Cr2CoC (Pnma)

The starting structure is a calculated one, made by putting other elements into a structure from the Materials Project or the Crystallography Open Database and relaxing it with the learned potential PET-OMat.

We optimised the atoms and lattice with plane-wave PBEsol in Quantum ESPRESSO, keeping the symmetry. For comparison we relaxed it with the machine-learned potential MACE-MPA-0.

Computing times, on virtual CPUs of a shared Intel Xeon server
Method | k-points | One run
PBEsol (Quantum ESPRESSO) | 6×5×7 | 7 min on 16 CPUs
r2SCAN (VASP) | 6×5×7 | not given
mBEEF (VASP) | 6×5×7 | not given
MACE-MPA-0 | n/a | under 1 s on 1 CPU
PBEsol+DMFT (w2dynamics) | 8×8×6 | not given
One run is the wall time to compute the 16-atom cell from scratch, at fixed geometry with those k-points, plus any analysis of its bands, orbitals and charges, which differs between methods. DMFT's k-points and times are for primitive cells, which can have fewer atoms, and one run covers its bands and all the iterations of its loop.

The properties listed below are for a state with no moment on Co or Cr. The formation energy's elemental references include diamond-cubic C. The density of states is a broadened average over interpolated bands, and can be 20% or more from the value at the Fermi level itself.

{"space_group": "Pnma (No. 62)", "abc_angstrom": [5.132, 6.449, 4.424], "angles": [90, 90, 90], "sites": [["C", "4c", 0.3686, 0.25, 0.4601], ["Cr", "8d", 0.1827, 0.0654, 0.1524], ["Co", "4c", 0.0305, 0.25, 0.6469]]}

Property | Method and value
Formation energy (eV/atom) | PBEsol gives −0.128, MACE-MPA-0 gives −0.078
Volume per atom (Å³) | PBEsol gives 9.15, MACE-MPA-0 gives 9.28
Bulk modulus (GPa) | MACE-MPA-0 gives 243
Density of states within 0.4 eV of E_F (states/eV per atom) | PBEsol gives 0.94

It has no band gap in PBEsol, and the states at the Fermi level are mainly Cr d and Co d. Dynamical mean-field theory (PBEsol+DMFT in w2dynamics; U = 7.3 eV and J = 0.88 eV on Co d; U = 4.5 eV and J = 0.7 eV on Cr d) describes the paramagnet at 600 K. Such results depend on U and J. The paramagnet is a Fermi liquid. It has a mass enhancement of 1.3 and no large unscreened d moment.

At 0 K, MACE-MPA-0 finds no imaginary vibration in a supercell of 64 atoms.